Relaxed structures: Ca3RhZn3

In Ca3RhZn3, one Ca atom in 12 (8-fold site) was replaced by Sr, Zr or La. All runs used one cell of 28 atoms, in which the atoms and the lattice relaxed.

Sr substituting for Ca (8-fold site) in Ca3RhZn3 (P-1), 1 in 12, relaxed in PBEsol:
28
Lattice="5.3666 2.0822 -0.0241 -5.3626 6.2359 0.0181 0.9827 2.0696 14.3938" pbc="T T T"
Zn 0.672 2.016 1.077
Ca 3.806 2.047 1.065
Ca -1.503 4.193 1.093
Zn 0.717 6.312 1.088
Zn -0.508 2.018 3.35
Sr 1.681 4.167 3.444
Zn -0.566 6.295 3.358
Ca -3.717 6.221 3.541
Rh 0.724 2.057 5.507
Rh 0.731 6.252 5.5
Ca -1.431 4.167 5.619
Ca -1.432 8.305 5.637
Zn 1.482 4.155 6.69
Zn -3.852 6.232 6.714
Zn 4.836 4.158 7.716
Zn -0.523 6.229 7.742
Ca 2.42 2.072 8.805
Ca 2.424 6.231 8.796
Rh 0.231 4.15 8.926
Rh 0.231 8.314 8.918
Ca 4.717 4.158 10.863
Ca -0.649 6.228 10.89
Zn 1.533 4.157 11.037
Zn 1.531 8.302 11.029
Ca -2.835 8.304 13.239
Zn 0.278 4.146 13.266
Ca 2.526 6.235 13.259
Zn 0.292 8.308 13.256

Sr substituting for Ca (8-fold site) in Ca3RhZn3 (P-1), 1 in 12, relaxed in HISS:
28
Lattice="5.5399 2.0827 0.0106 -5.5415 6.2524 -0.021 1.1116 2.0659 14.9135" pbc="T T T"
Zn 0.653 2.011 1.135
Ca 3.899 2.045 1.133
Ca -1.569 4.205 1.126
Zn 0.711 6.341 1.149
Zn -0.511 2.019 3.493
Zn -0.558 6.319 3.501
Sr 1.724 4.169 3.625
Ca -3.838 6.245 3.686
Rh 0.722 2.056 5.687
Rh 0.742 6.265 5.684
Ca -1.468 4.177 5.8
Ca -1.469 8.32 5.827
Zn 1.441 4.157 6.933
Zn -4.068 6.25 6.921
Zn 5.178 4.158 8.026
Zn -0.357 6.236 8.013
Ca 2.586 2.067 9.141
Ca 2.586 6.237 9.122
Rh 0.344 8.326 9.247
Rh 0.354 4.153 9.257
Ca 4.964 4.156 11.231
Ca -0.576 6.23 11.226
Zn 1.646 4.156 11.411
Zn 1.635 8.305 11.402
Zn 0.422 4.138 13.727
Ca 2.725 6.241 13.746
Ca -2.81 8.313 13.678
Zn 0.431 8.319 13.719

Sr substituting for Ca (8-fold site) in Ca3RhZn3 (P-1), 1 in 12, relaxed in HSE06:
28
Lattice="5.5317 2.0891 0.0033 -5.5327 6.2701 -0.0137 1.0903 2.0719 14.8566" pbc="T T T"
Zn 0.679 2.014 1.125
Ca 3.901 2.05 1.123
Ca -1.559 4.217 1.124
Zn 0.735 6.361 1.136
Zn -0.524 2.021 3.481
Zn -0.577 6.337 3.491
Sr 1.72 4.183 3.6
Ca -3.834 6.257 3.675
Rh 0.726 2.062 5.666
Rh 0.741 6.283 5.662
Ca -1.466 4.187 5.782
Ca -1.469 8.345 5.808
Zn 1.462 4.17 6.904
Zn -4.04 6.266 6.903
Zn 5.128 4.171 7.99
Zn -0.4 6.255 7.985
Ca 2.564 2.074 9.104
Ca 2.564 6.256 9.084
Rh 0.331 4.166 9.224
Rh 0.321 8.351 9.216
Ca 4.94 4.171 11.189
Ca -0.594 6.248 11.189
Zn 1.644 4.172 11.366
Zn 1.634 8.329 11.357
Ca -2.832 8.338 13.629
Zn 0.376 4.154 13.678
Ca 2.696 6.259 13.692
Zn 0.385 8.339 13.666

Zr substituting for Ca (8-fold site) in Ca3RhZn3 (P-1), 1 in 12, relaxed in PBEsol:
28
Lattice="5.3746 1.9784 0.0679 -5.3879 5.9709 -0.0707 1.224 1.9804 14.5142" pbc="T T T"
Ca -1.793 3.865 1.179
Zn 0.617 5.595 1.165
Ca 3.882 2.053 1.256
Zn 0.776 2.409 1.259
Zn -0.598 5.823 3.306
Zn -0.753 2.132 3.377
Ca -3.784 6.008 3.356
Zr 1.528 3.935 3.669
Rh 0.902 2.068 5.342
Rh 0.886 5.863 5.333
Ca -1.439 7.96 5.464
Ca -1.454 3.976 5.587
Zn -3.84 5.963 6.604
Zn 1.581 3.97 6.798
Zn -0.229 5.948 7.704
Zn 5.108 3.968 7.765
Ca 2.693 1.97 8.869
Ca 2.669 5.963 8.945
Rh 0.49 7.961 9.009
Rh 0.446 3.951 9.075
Ca -0.411 5.995 10.979
Ca 4.928 3.92 11.076
Zn 1.768 3.906 11.192
Zn 1.785 8.007 11.179
Ca 2.823 5.954 13.299
Zn 0.545 4.038 13.439
Zn 0.484 7.86 13.457
Ca -2.658 7.956 13.476

Zr substituting for Ca (8-fold site) in Ca3RhZn3 (P-1), 1 in 12, relaxed in HISS:
28
Lattice="5.5436 1.9854 0.0975 -5.5678 6.0202 -0.0963 1.3325 2.0004 14.9066" pbc="T T T"
Zn 0.558 5.507 1.185
Ca 4.01 2.06 1.298
Zn 0.818 2.63 1.32
Ca -1.965 3.847 1.308
Zn -0.561 5.852 3.406
Ca -3.904 6.096 3.445
Zn -0.729 2.17 3.506
Zr 1.574 3.952 3.897
Rh 0.958 2.084 5.503
Rh 0.937 5.902 5.463
Ca -1.468 8.015 5.597
Ca -1.489 4.015 5.725
Zn -3.97 6.008 6.756
Zn 1.572 4.007 6.988
Zn -0.114 5.983 7.914
Zn 5.357 3.994 8.006
Ca 2.796 1.994 9.109
Ca 2.789 5.993 9.195
Rh 0.568 8.033 9.222
Rh 0.521 3.958 9.324
Ca -0.383 6.052 11.17
Ca 5.15 3.919 11.375
Zn 1.864 8.031 11.438
Zn 1.842 3.965 11.485
Ca 3.097 6.046 13.611
Zn 0.697 4.255 13.832
Zn 0.53 7.723 13.824
Ca -2.738 7.993 13.807

Zr substituting for Ca (8-fold site) in Ca3RhZn3 (P-1), 1 in 12, relaxed in HSE06:
28
Lattice="5.5292 1.9879 0.0922 -5.5537 6.0288 -0.0935 1.3166 1.9985 14.9018" pbc="T T T"
Zn 0.573 5.547 1.185
Ca 3.999 2.061 1.299
Zn 0.827 2.602 1.321
Ca -1.939 3.856 1.288
Zn -0.573 5.859 3.408
Ca -3.892 6.093 3.449
Zn -0.732 2.164 3.503
Zr 1.575 3.956 3.882
Rh 0.956 2.085 5.501
Rh 0.931 5.906 5.464
Ca -1.465 8.024 5.595
Ca -1.482 4.014 5.726
Zn -3.945 6.013 6.757
Zn 1.594 4.009 6.985
Zn -0.151 5.992 7.912
Zn 5.317 3.995 8
Ca 2.788 1.991 9.101
Ca 2.773 6.003 9.19
Rh 0.558 8.039 9.222
Rh 0.511 3.967 9.317
Ca -0.389 6.057 11.181
Ca 5.12 3.927 11.362
Zn 1.86 8.056 11.433
Zn 1.839 3.956 11.471
Ca 3.036 6.042 13.61
Zn 0.646 4.213 13.815
Zn 0.498 7.779 13.819
Ca -2.739 8.009 13.812

La substituting for Ca (8-fold site) in Ca3RhZn3 (P-1), 1 in 12, relaxed in PBEsol:
28
Lattice="5.3883 2.0402 0.0365 -5.386 6.115 -0.0367 1.1437 2.0384 14.5256" pbc="T T T"
Ca 3.821 2.04 1.14
Zn 0.686 2.064 1.122
Ca -1.58 4.075 1.118
Zn 0.684 6.093 1.118
Zn -0.609 1.99 3.362
Zn -0.602 6.161 3.351
Ca -3.738 6.122 3.472
La 1.611 4.069 3.606
Rh 0.84 2.09 5.446
Rh 0.841 6.072 5.442
Ca -1.425 4.095 5.642
Ca -1.393 8.142 5.632
Zn -3.842 6.117 6.687
Zn 1.551 4.082 6.827
Zn 5.041 4.087 7.802
Zn -0.334 6.109 7.773
Ca 2.59 2.023 8.905
Ca 2.583 6.133 8.923
Rh 0.386 8.16 9.02
Rh 0.364 4.072 9.063
Ca 4.866 4.071 11.018
Ca -0.51 6.123 10.993
Zn 1.683 4.07 11.167
Zn 1.679 8.163 11.163
Zn 0.432 4.075 13.398
Ca 2.689 6.119 13.394
Ca -2.706 8.147 13.372
Zn 0.433 8.146 13.399

La substituting for Ca (8-fold site) in Ca3RhZn3 (P-1), 1 in 12, relaxed in HISS:
28
Lattice="5.5393 2.061 0.0629 -5.5413 6.1889 -0.0646 1.2441 2.059 14.9527" pbc="T T T"
Zn 0.691 2.089 1.169
Ca 3.923 2.058 1.199
Ca -1.622 4.123 1.164
Zn 0.689 6.161 1.165
Zn -0.587 2.004 3.488
Zn -0.559 6.246 3.48
Ca -3.822 6.201 3.599
La 1.652 4.11 3.77
Rh 0.863 2.111 5.623
Rh 0.869 6.148 5.624
Ca -1.446 4.144 5.798
Ca -1.411 8.236 5.791
Zn -3.992 6.193 6.857
Zn 1.527 4.128 7.024
Zn -0.239 6.18 8.004
Zn 5.296 4.131 8.062
Ca 2.696 2.047 9.169
Ca 2.684 6.2 9.186
Rh 0.435 4.119 9.314
Rh 0.456 8.254 9.257
Ca 5.053 4.111 11.314
Ca -0.479 6.194 11.259
Zn 1.74 4.114 11.457
Zn 1.725 8.25 11.452
Ca -2.7 8.235 13.735
Zn 0.549 4.121 13.78
Ca 2.853 6.19 13.789
Zn 0.545 8.229 13.785

La substituting for Ca (8-fold site) in Ca3RhZn3 (P-1), 1 in 12, relaxed in HSE06:
28
Lattice="5.5307 2.0641 0.0573 -5.5306 6.1924 -0.0599 1.2284 2.0593 14.927" pbc="T T T"
Zn 0.706 2.087 1.166
Ca 3.918 2.061 1.194
Ca -1.616 4.125 1.16
Zn 0.706 6.17 1.161
Zn -0.597 2.005 3.484
Zn -0.574 6.248 3.474
Ca -3.815 6.201 3.595
La 1.651 4.114 3.76
Rh 0.867 2.115 5.607
Rh 0.872 6.147 5.606
Ca -1.442 4.145 5.789
Ca -1.409 8.242 5.783
Zn -3.965 6.194 6.849
Zn 1.551 4.131 7.013
Zn 5.256 4.135 8.043
Zn -0.269 6.184 7.99
Ca 2.683 2.047 9.153
Ca 2.672 6.206 9.168
Rh 0.444 8.259 9.246
Rh 0.424 4.122 9.3
Ca -0.489 6.198 11.245
Ca 5.033 4.117 11.292
Zn 1.742 4.119 11.438
Zn 1.73 8.257 11.432
Ca -2.716 8.24 13.714
Zn 0.507 4.123 13.757
Ca 2.825 6.194 13.763
Zn 0.506 8.236 13.76
